Sn2PtS4Se2 (P3m1)

The starting structure is that of SnS2 (P-3m1), with 1/3 of the Sn replaced by Pt and 1/3 of the S replaced by Se in one ordered arrangement.

How was it computed?
PBE+D3(BJ): plane-wave DFT (VASP), gave the structure
PET-OMat-S+D3(BJ): machine-learned potential, relaxed for itself

Computing times, on virtual CPUs of a shared server
Method | k-points | One run
PBE+D3(BJ) (VASP) | 7×7×2 | 1.8 min on 1 CPU
r2SCAN (VASP) | 7×7×2 | 4.1 min on 2 CPUs
PET-OMat-S+D3(BJ) | n/a | under 1 s on 1 CPU
One run is the wall time to compute the 9-atom cell from scratch, at fixed geometry with those k-points, plus any analysis of its bands, orbitals and charges, which differs between methods.

The formation energy's elemental references include the S8 molecule.

Where are the atoms?
data_Sn2PtS4Se2
_symmetry_space_group_name_H-M 'P3m1'
_symmetry_Int_Tables_number 156
_cell_length_a 3.697
_cell_length_b 3.697
_cell_length_c 16.527
_cell_angle_alpha 90
_cell_angle_beta 90
_cell_angle_gamma 120
loop_
_atom_site_label
_atom_site_fract_x
_atom_site_fract_y
_atom_site_fract_z
S1 0.3333 0.6667 0.1037
S2 0.3333 0.6667 0.4107
S3 0.6667 0.3333 0.5629
S4 0.3333 0.6667 0.7406
Se1 0.6667 0.3333 0.2617
Se2 0.6667 0.3333 0.9153
Sn1 0 0 0.0138
Sn2 0 0 0.6512
Pt1 0 0 0.3402

Pt has 3 S at 2.43 and 3 Se at 2.50 Å.

What does the calculation predict?
Property | Method and value
Formation energy (eV/atom) | PBE+D3(BJ) gives −0.447, PET-OMat-S+D3(BJ) gives −0.464
Bulk modulus (GPa) | PBE+D3(BJ) gives 41, PET-OMat-S+D3(BJ) gives 45
Shear modulus (GPa) | PBE+D3(BJ) gives 25, PET-OMat-S+D3(BJ) gives 26

What is known of its stability?
At 0 K, PBE+D3(BJ) finds no imaginary vibration at the zone centre.